Relaxed structures: HgZn4Te5

In HgZn4Te5, every Zn atom was replaced by Be, Mg or Cd. Each began in the structure of HgZn4Te5, and the atoms and the lattice relaxed within its symmetry.

HgBe4Te5 (I-4), relaxed in PBEsol (GPAW):
{"group": "I-4", "cell": {"a": 9.116, "c": 5.799}, "sites": [["Be", "8g", 0.0996, 0.6933, 0.9985], ["Hg", "2b", 0, 0, 0.5], ["Te", "2c", 0, 0.5, 0.25], ["Te", "8g", 0.1115, 0.2189, 0.7825]]}

HgMg4Te5 (I-4), relaxed in PBEsol (GPAW):
{"group": "I-4", "cell": {"a": 10.198, "c": 6.45}, "sites": [["Hg", "2b", 0, 0, 0.5], ["Mg", "8g", 0.0999, 0.6997, 0.0013], ["Te", "2c", 0, 0.5, 0.25], ["Te", "8g", 0.101, 0.2025, 0.7527]]}

HgCd4Te5 (I-4), held on the lattice of HgZn4Te5, relaxed in r2SCAN (VASP):
{"group": "I-4", "cell": {"a": 9.799, "c": 6.204}, "sites": [["Cd", "8g", 0.1006, 0.6999, 0.001], ["Hg", "2b", 0, 0, 0.5], ["Te", "2c", 0, 0.5, 0.25], ["Te", "8g", 0.0998, 0.2011, 0.7514]]}

HgCd4Te5 (I-4), held on the lattice of HgZn4Te5, relaxed in PBEsol (GPAW):
{"group": "I-4", "cell": {"a": 9.709, "c": 6.146}, "sites": [["Cd", "8g", 0.101, 0.6991, 0.0006], ["Hg", "2b", 0, 0, 0.5], ["Te", "2c", 0, 0.5, 0.25], ["Te", "8g", 0.1, 0.2012, 0.753]]}
